Computed properties of Co2NiAl2 (R3m)

The starting structure is that of Al (Fm-3m), with 2/5 of the Al replaced by Co and 1/5 of the Al replaced by Ni in one ordered arrangement.

How was it computed?
We optimised the atoms and lattice with plane-wave r2SCAN in our DFT code, keeping the symmetry. For comparison we relaxed it with the hybrid HSE06 (our DFT code) and PBEsol (our DFT code).

Computing times, on virtual CPUs of a shared Intel Xeon server
Method | k-points | One run
r2SCAN (our DFT code) | 11×11×11 | 3.7 min on 1 CPU
PBEsol (our DFT code) | 11×11×11 | 1.8 min on 1 CPU
r2SCAN+rVV10 (our DFT code) | 11×11×11 | 4.2 min on 2 CPUs
HSE06 (our DFT code) | 9×9×9 | 94 s on 8 CPUs
RPA@PBEsol (VASP) | n/a | not given
PBEsol+DMFT (w2dynamics) | 12×12×12 | not given
One run is the wall time to compute the 5-atom cell from scratch, at fixed geometry with those k-points, plus any analysis of its bands, orbitals and charges, which differs between methods. The RPA's time for a cell covers about twenty starts of its program, on the primitive cell and several k-meshes, which count as one run. DMFT's k-points and times are for primitive cells, which can have fewer atoms, and one run covers its bands and all the iterations of its loop.

r2SCAN tends to overstate a metal's moments. HSE06 tends to make a metal's bands too wide and its moments too large, so a GGA is often nearer to measurement. The density of states is a broadened average over interpolated bands, and can be 20% or more from the value at the Fermi level itself. Bulk Co2NiAl2 was computed with parallel spins. At its relaxed geometry under PBEsol, one antiparallel start ends about 20 meV per magnetic atom higher, and no other order was tried. That test may not hold for r2SCAN, which finds much larger moments.

Where are the atoms?
Trigonal, R3m (No. 160, hexagonal axes), with a = 3.988 Å, c = 12.678 Å
Al 3a (0, 0, 0.0048), 3a (0, 0, 0.7959)
Co 3a (0, 0, 0.3969), 3a (0, 0, 0.2025)
Ni 3a (0, 0, 0.6000)

What does the calculation predict?
Property | Method and value
Formation energy (eV/atom) | r2SCAN gives −0.343, PBEsol gives −0.357
Spin moment per atom (μB) | r2SCAN gives 0.53, HSE06 gives 0.77, PBEsol gives 0.37
Volume per atom (Å³) | r2SCAN gives 11.64, PBEsol gives 11.36
Bulk modulus (GPa) | PBEsol gives 183
Density of states at E_F (states/eV per atom) | r2SCAN gives 0.80, HSE06 gives 0.34, PBEsol gives 0.93
Shear modulus (GPa) | PBEsol gives 79

It has no band gap in r2SCAN, and the states at the Fermi level are mainly Co d and Ni d. It has none in HSE06 either. Dynamical mean-field theory (PBEsol+DMFT in w2dynamics; U = 7.3 eV and J = 0.88 eV on Co d; U = 8.5 eV and J = 0.93 eV on Ni d) describes the paramagnet at 600 K. Such results depend on U and J. The paramagnet is a Fermi liquid. It has a mass enhancement of 2.2 and unscreened d moments of up to 0.7 μB.

What is known of its stability?
At 0 K, r2SCAN finds no imaginary vibration at the zone centre, though HSE06 finds it unstable, with imaginary vibration at the zone centre (down to 263i cm⁻¹). The RPA's numerical error is about 5 meV per atom in a crystal with a clear gap and 15 in one without (40 in a magnetic metal), or at times three times that, so it doesn't resolve smaller differences. Its formation energies count from magnetic elements whose own energies can be 0.1 to 0.2 eV per atom off. In RPA@PBEsol (VASP), at the r2SCAN geometry and so with some strain energy, this crystal's formation energy from the elements is −0.295 eV/atom.